Relaxed structures: InGaAlN3

In InGaAlN3, every Al atom was replaced by B, Sc or Sb. Each began in the structure of InGaAlN3, and the atoms and the lattice relaxed within its symmetry.

InGaBN3 (I4mm), unstable to distortion according to a learned potential, relaxed in r2SCAN:
{"group": "I4mm", "cell": {"a": 2.884, "c": 14.708}, "sites": [["B", "2a", 0, 0, 0.3068], ["Ga", "2a", 0, 0, 0.9714], ["In", "2a", 0, 0, 0.6586], ["N", "2a", 0, 0, 0.2093], ["N", "2a", 0, 0, 0.5126], ["N", "2a", 0, 0, 0.8413]]}

InGaScN3 (I4mm), unstable to distortion according to a learned potential, relaxed in PBE:
{"group": "I4mm", "cell": {"a": 3.107, "c": 15.007}, "sites": [["Ga", "2a", 0, 0, 0.9803], ["In", "2a", 0, 0, 0.6521], ["N", "2a", 0, 0, 0.1856], ["N", "2a", 0, 0, 0.5027], ["N", "2a", 0, 0, 0.8494], ["Sc", "2a", 0, 0, 0.3299]]}

InGaSbN3 (I4mm), unstable to distortion according to a learned potential, relaxed in r2SCAN:
{"group": "I4mm", "cell": {"a": 3.214, "c": 15.346}, "sites": [["Ga", "2a", 0, 0, 0.9839], ["In", "2a", 0, 0, 0.6493], ["N", "2a", 0, 0, 0.188], ["N", "2a", 0, 0, 0.508], ["N", "2a", 0, 0, 0.845], ["Sb", "2a", 0, 0, 0.3257]]}

InGaScN3 (I4mm), held on the lattice of InGaAlN3, relaxed in PBE:
{"group": "I4mm", "cell": {"a": 2.963, "c": 15.341}, "sites": [["Ga", "2a", 0, 0, 0.9788], ["In", "2a", 0, 0, 0.6485], ["N", "2a", 0, 0, 0.1888], ["N", "2a", 0, 0, 0.5049], ["N", "2a", 0, 0, 0.8524], ["Sc", "2a", 0, 0, 0.3265]]}

InGaScN3 (I4mm), held on the lattice of InGaAlN3, relaxed in r2SCAN:
{"group": "I4mm", "cell": {"a": 2.939, "c": 15.105}, "sites": [["Ga", "2a", 0, 0, 0.9796], ["In", "2a", 0, 0, 0.6492], ["N", "2a", 0, 0, 0.1873], ["N", "2a", 0, 0, 0.5044], ["N", "2a", 0, 0, 0.8525], ["Sc", "2a", 0, 0, 0.327]]}
